Relaxed structures: Na2Ge2Se5

In Na2Ge2Se5, one Se atom in 20 (site 2 of 5) was replaced by P or As. All runs used one cell of 36 atoms, in which the atoms and the lattice relaxed.

Na2Ge2Se5 (Cmcm), relaxed in PBEsol (GPAW):
{"group": "Cmcm", "cell": {"a": 13.316, "b": 13.376, "c": 10.984}, "sites": [["Ge", "8f", 0, 0.2583, 0.0775], ["Ge", "8g", 0.1398, 0.4599, 0.25], ["Na", "8e", 0.1441, 0, 0], ["Na", "8g", 0.1773, 0.2435, 0.75], ["Se", "4c", 0, 0.1509, 0.25], ["Se", "4c", 0, 0.4314, 0.75], ["Se", "8f", 0, 0.156, 0.5913], ["Se", "8g", 0.2153, 0.0545, 0.25], ["Se", "16h", 0.1494, 0.3567, 0.072]]}

P substituting for Se (site 2 of 5) in Na2Ge2Se5 (Cmcm), 1 in 20, relaxed in PBEsol (GPAW):
36
Lattice="6.7749 -6.6391 0.0366 6.7749 6.6391 -0.0366 0 -0.0591 10.5704" pbc="T T T"
Se 4.811 -1.895 0.676
Se 8.738 -1.895 0.676
Ge 6.775 -3.247 0.793
P 6.775 4.639 1.138
Na 4.205 3.492 2.531
Na 9.345 3.492 2.531
Ge 4.927 -0.476 2.611
Ge 8.623 -0.476 2.611
Se 2.969 0.748 2.623
Se 10.581 0.748 2.623
Se 6.775 1.001 2.628
Se 6.775 -4.679 2.671
Se 6.775 4.54 4.144
Ge 6.775 -3.185 4.5
Se 4.794 -1.857 4.562
Se 8.756 -1.857 4.562
Na 1.917 0.013 5.256
Na 11.633 0.013 5.256
Se 4.798 1.895 5.99
Se 8.752 1.895 5.99
Ge 6.775 3.232 6.122
Se 6.775 -4.576 6.332
Se 6.775 -1.024 7.828
Se 2.969 -0.802 7.88
Se 10.581 -0.802 7.88
Ge 4.922 0.441 7.893
Ge 8.628 0.441 7.893
Na 4.302 -3.528 7.994
Na 9.248 -3.528 7.994
Se 6.775 4.596 8.123
Se 6.775 -4.761 9.587
Se 4.78 1.747 9.889
Se 8.77 1.747 9.889
Ge 6.775 3.074 10.036
Na 1.949 -0.145 10.564
Na 11.6 -0.145 10.564

As substituting for Se (site 2 of 5) in Na2Ge2Se5 (Cmcm), 1 in 20, relaxed in PBEsol (GPAW):
36
Lattice="6.7668 -6.6668 0.0486 6.7668 6.6668 -0.0486 0 -0.0791 10.608" pbc="T T T"
Se 4.797 -1.927 0.689
Se 8.737 -1.927 0.689
Ge 6.767 -3.271 0.803
As 6.767 4.699 1.194
Ge 4.919 -0.49 2.612
Ge 8.615 -0.49 2.612
Se 2.961 0.736 2.627
Se 10.573 0.736 2.627
Se 6.767 0.985 2.612
Na 4.156 3.476 2.59
Na 9.377 3.476 2.59
Se 6.767 -4.693 2.692
Se 6.767 4.558 4.19
Ge 6.767 -3.194 4.518
Se 4.789 -1.858 4.574
Se 8.744 -1.858 4.574
Na 1.908 0.023 5.27
Na 11.626 0.023 5.27
Se 4.793 1.904 6.01
Se 8.74 1.904 6.01
Ge 6.767 3.251 6.17
Se 6.767 -4.573 6.36
Se 6.767 -1.041 7.82
Se 2.963 -0.826 7.881
Se 10.57 -0.826 7.881
Ge 4.912 0.422 7.892
Ge 8.621 0.422 7.892
Na 4.297 -3.546 8.028
Na 9.237 -3.546 8.028
Se 6.767 4.583 8.2
Se 6.767 -4.805 9.635
Se 4.768 1.704 9.904
Se 8.766 1.704 9.904
Ge 6.767 3.021 10.073
Na 2.004 -0.128 10.565
Na 11.529 -0.128 10.565
